Magnetic moments of Rb3MgFe2F9 (P63/mmc)

The starting structure is that of RbMgF3 (P63/mmc), with the Mg on one of its sites replaced by Fe.

Method
VASP relaxed the atoms and the lattice in PBE+U, with PBE PAW potentials (F, Mg, Fe_pv, Rb_sv), a 520 eV cutoff, Gaussian smearing of 0.05 eV, U = 5.3 eV on Fe d and 5×5×2 k-points along the computed cell's own vectors. r2SCAN was run once at that geometry, with no U, from the same starting spins. The spins are collinear and spin–orbit coupling is left out, so no moment has an orbital part. An atom's moment is the part within a sphere round it, so the atoms' moments needn't add up to the cell's. In a test, such moments on V to Ni lay typically 0.2 to 0.4 μB from measured ordered moments. In a test, a search of spin orders like the one below ended with antiparallel spins for three in four known antiferromagnets, and with parallel ones for seven in eight ferromagnets.

Computing times, on virtual CPUs of a shared server
Method | k-points | Work | Runs | Total CPU time
PBE+U (VASP) | 5×5×2 | 1 cell of 30 atoms, relaxed | 5 | 5.4 h
r2SCAN (VASP) | 5×5×2 | 1 cell of 30 atoms, fixed geometry | 1 | 5.5 h
A total includes any relaxation, mostly from another method's geometry, and further runs for band edges, spin states, other properties or references, whose cells and meshes can differ.

The PBE+U formation energy is against the pure elements, each relaxed by the same method but with no U on Fe. It includes the fitted corrections of Wang et al. (2021) that the Materials Project uses: −0.462 eV for each F and −2.256 eV for each Fe. In a test on known compounds, such values lay typically 0.05 eV per atom from measured enthalpies, and over 0.18 in one case of ten. It doesn't show whether the crystal is stable against other compounds.

Results
Property | Method and value
Net spin moment of the 30-atom cell | PBE+U gives 16.00 μB, r2SCAN gives 16.00 μB
Formation energy | PBE+U gives −3.031 eV/atom
Volume | PBE+U gives 15.34 Å³ per atom

In PBE+U the state given has parallel spins, and a gap at the computed k-points. Its spins started with sizes of 5 μB on Fe. The crystal was first relaxed from a start with parallel spins, and two other patterns of signs were then tried at that geometry. The first state is the one given. The nearest other had antiparallel spins that cancel, and lay within 1 meV per atom of Fe of it, above or below. So small a difference leaves the true order open. The relaxation kept the symmetry of the atoms and their starting spins. Any distortions of under 0.02 Å were then averaged out.

Structure
The crystal is hexagonal (P63/mmc). Its 30-atom cell in fractional coordinates:
a, b, c = 6.045, 6.045, 14.542 Å; α, β, γ = 90°, 90°, 120°
F 0.0286 0.5143 0.75
F 0.5143 0.0286 0.25
F 0.5143 0.4857 0.25
F 0.4857 0.5143 0.75
F 0.4857 0.9714 0.75
F 0.9714 0.4857 0.25
F 0.6783 0.8391 0.5792
F 0.8391 0.6783 0.0792
F 0.8391 0.1609 0.0792
F 0.1609 0.8391 0.5792
F 0.1609 0.3217 0.5792
F 0.3217 0.1609 0.4208
F 0.8391 0.6783 0.4208
F 0.3217 0.1609 0.0792
F 0.8391 0.1609 0.4208
F 0.1609 0.8391 0.9208
F 0.6783 0.8391 0.9208
F 0.1609 0.3217 0.9208
Mg 0 0 0.5
Mg 0 0 0
Fe 0.6667 0.3333 0.3475
Fe 0.3333 0.6667 0.8475
Fe 0.3333 0.6667 0.6525
Fe 0.6667 0.3333 0.1525
Rb 0 0 0.75
Rb 0 0 0.25
Rb 0.6667 0.3333 0.5961
Rb 0.3333 0.6667 0.0961
Rb 0.3333 0.6667 0.4039
Rb 0.6667 0.3333 0.9039

Spin moments in μB, in the same order of atoms:
PBE+U: 0.04 0.04 0.04 0.04 0.04 0.04 0.02 0.02 0.02 0.02 0.02 0.02 0.02 0.02 0.02 0.02 0.02 0.02 0.00 0.00 3.78 3.78 3.78 3.78 0.00 0.00 0.00 0.00 0.00 0.00
r2SCAN: 0.08 0.08 0.08 0.08 0.08 0.08 0.03 0.03 0.03 0.03 0.03 0.03 0.03 0.03 0.03 0.03 0.03 0.03 0.01 0.01 3.69 3.69 3.69 3.69 0.00 0.00 0.00 0.00 0.00 0.00